Relaxed structures: Ti3SiO8

In Ti3SiO8, every Ti atom was replaced by Ge, Zr, Sn or Hf. Each began in the structure of Ti3SiO8, and the atoms and the lattice relaxed within its symmetry.

Zr3SiO8 (P2/m), held on the lattice of Ti3SiO8, relaxed in PBEsol (VASP):
{"group": "P2/m", "cell": {"a": 4.491, "b": 2.873, "c": 9.052, "beta": 90.55}, "sites": [["O", "2m", 0.2269, 0, 0.4469], ["O", "2m", 0.2567, 0, 0.9178], ["O", "2n", 0.1847, 0.5, 0.6632], ["O", "2n", 0.2749, 0.5, 0.1839], ["Si", "1f", 0, 0.5, 0.5], ["Zr", "1b", 0, 0.5, 0], ["Zr", "2m", 0.4796, 0, 0.7239]]}
